Relaxed structures: GeC5Si2

A uniaxial stress strained GeC5Si2 along [100]. Positive strain is tensile. Indices refer to the conventional cell of the ordered crystal (Cm). The atoms and the rest of the lattice relaxed, so that the only stress is the imposed one.

GeC5Si2 (Cm), -2% uniaxial strain along [100], relaxed in r2SCAN (VASP):
{"group": "Cm", "cell": {"a": 9.667, "b": 2.992, "c": 5.237, "beta": 99.04}, "sites": [["C", "2a", 0.2351, 0, 0.7455], ["C", "2a", 0.2719, 0.5, 0.2552], ["C", "2a", 0.435, 0.5, 0.3021], ["C", "2a", 0.4921, 0, 0.4605], ["C", "2a", 0.4996, 0.5, 0.0457], ["Ge", "2a", 0.4376, 0, 0.8156], ["Si", "2a", 0.1853, 0.5, 0.5497], ["Si", "2a", 0.1935, 0, 0.0755]]}

GeC5Si2 (Cm), -2% uniaxial strain along [100], relaxed in PBE (VASP):
{"group": "Cm", "cell": {"a": 9.713, "b": 3.004, "c": 5.266, "beta": 99.01}, "sites": [["C", "2a", 0.2347, 0, 0.7455], ["C", "2a", 0.2729, 0.5, 0.2556], ["C", "2a", 0.435, 0.5, 0.3021], ["C", "2a", 0.4916, 0, 0.4587], ["C", "2a", 0.4995, 0.5, 0.0476], ["Ge", "2a", 0.4378, 0, 0.8156], ["Si", "2a", 0.185, 0.5, 0.549], ["Si", "2a", 0.1934, 0, 0.076]]}

GeC5Si2 (Cm), -1% uniaxial strain along [100], relaxed in r2SCAN (VASP):
{"group": "Cm", "cell": {"a": 9.766, "b": 2.991, "c": 5.229, "beta": 99.21}, "sites": [["C", "2a", 0.2355, 0, 0.7456], ["C", "2a", 0.2721, 0.5, 0.2553], ["C", "2a", 0.4349, 0.5, 0.3022], ["C", "2a", 0.4922, 0, 0.461], ["C", "2a", 0.4998, 0.5, 0.0457], ["Ge", "2a", 0.4371, 0, 0.8155], ["Si", "2a", 0.1851, 0.5, 0.5494], ["Si", "2a", 0.1932, 0, 0.0754]]}

GeC5Si2 (Cm), -1% uniaxial strain along [100], relaxed in PBE (VASP):
{"group": "Cm", "cell": {"a": 9.813, "b": 3.003, "c": 5.257, "beta": 99.18}, "sites": [["C", "2a", 0.2351, 0, 0.7455], ["C", "2a", 0.2732, 0.5, 0.2556], ["C", "2a", 0.435, 0.5, 0.3022], ["C", "2a", 0.4918, 0, 0.4591], ["C", "2a", 0.4997, 0.5, 0.0475], ["Ge", "2a", 0.4373, 0, 0.8154], ["Si", "2a", 0.1848, 0.5, 0.5487], ["Si", "2a", 0.1932, 0, 0.076]]}

GeC5Si2 (Cm), +1% uniaxial strain along [100], relaxed in r2SCAN (VASP):
{"group": "Cm", "cell": {"a": 9.963, "b": 2.989, "c": 5.216, "beta": 99.56}, "sites": [["C", "2a", 0.0001, 0, 0.0456], ["C", "2a", 0.2362, 0, 0.7456], ["C", "2a", 0.2726, 0.5, 0.2554], ["C", "2a", 0.435, 0.5, 0.3023], ["C", "2a", 0.4925, 0, 0.4618], ["Ge", "2a", 0.436, 0, 0.8152], ["Si", "2a", 0.1847, 0.5, 0.5489], ["Si", "2a", 0.1929, 0, 0.0752]]}

GeC5Si2 (Cm), +1% uniaxial strain along [100], relaxed in PBE (VASP):
{"group": "Cm", "cell": {"a": 10.011, "b": 3.001, "c": 5.243, "beta": 99.54}, "sites": [["C", "2a", 0.2358, 0, 0.7456], ["C", "2a", 0.2738, 0.5, 0.2557], ["C", "2a", 0.435, 0.5, 0.3022], ["C", "2a", 0.4921, 0, 0.46], ["C", "2a", 0.4999, 0.5, 0.0475], ["Ge", "2a", 0.4362, 0, 0.8152], ["Si", "2a", 0.1844, 0.5, 0.548], ["Si", "2a", 0.1929, 0, 0.0758]]}

GeC5Si2 (Cm), +2% uniaxial strain along [100], relaxed in r2SCAN (VASP):
{"group": "Cm", "cell": {"a": 10.062, "b": 2.988, "c": 5.21, "beta": 99.74}, "sites": [["C", "2a", 0.0074, 0.5, 0.5377], ["C", "2a", 0.0648, 0, 0.6976], ["C", "2a", 0.2273, 0, 0.7446], ["C", "2a", 0.2635, 0.5, 0.2544], ["C", "2a", 0.4999, 0.5, 0.9546], ["Ge", "2a", 0.0645, 0.5, 0.1849], ["Si", "2a", 0.3072, 0.5, 0.9249], ["Si", "2a", 0.3154, 0, 0.4513]]}

GeC5Si2 (Cm), +2% uniaxial strain along [100], relaxed in PBE (VASP):
{"group": "Cm", "cell": {"a": 10.11, "b": 3.0, "c": 5.237, "beta": 99.72}, "sites": [["C", "2a", 0, 0, 0.9526], ["C", "2a", 0.0078, 0.5, 0.5396], ["C", "2a", 0.0649, 0, 0.6977], ["C", "2a", 0.226, 0, 0.7443], ["C", "2a", 0.2639, 0.5, 0.2545], ["Ge", "2a", 0.0643, 0.5, 0.1849], ["Si", "2a", 0.3072, 0.5, 0.9243], ["Si", "2a", 0.3158, 0, 0.4523]]}

GeC5Si2 (Cm), +2% uniaxial strain along [100], other dimensions held, relaxed in r2SCAN (VASP):
{"group": "Cm", "cell": {"a": 10.062, "b": 2.99, "c": 5.225, "beta": 99.57}, "sites": [["C", "2a", 0.0074, 0.5, 0.5378], ["C", "2a", 0.0649, 0, 0.6978], ["C", "2a", 0.2273, 0, 0.7446], ["C", "2a", 0.2636, 0.5, 0.2543], ["C", "2a", 0.4999, 0.5, 0.9546], ["Ge", "2a", 0.0644, 0.5, 0.1848], ["Si", "2a", 0.3071, 0.5, 0.9249], ["Si", "2a", 0.3154, 0, 0.4512]]}

GeC5Si2 (Cm), +2% uniaxial strain along [100], other dimensions held, relaxed in PBE (VASP):
{"group": "Cm", "cell": {"a": 10.11, "b": 3.002, "c": 5.253, "beta": 99.54}, "sites": [["C", "2a", 0, 0, 0.9526], ["C", "2a", 0.0078, 0.5, 0.5397], ["C", "2a", 0.0649, 0, 0.6978], ["C", "2a", 0.2261, 0, 0.7443], ["C", "2a", 0.264, 0.5, 0.2544], ["Ge", "2a", 0.0642, 0.5, 0.1848], ["Si", "2a", 0.3072, 0.5, 0.9243], ["Si", "2a", 0.3157, 0, 0.4522]]}
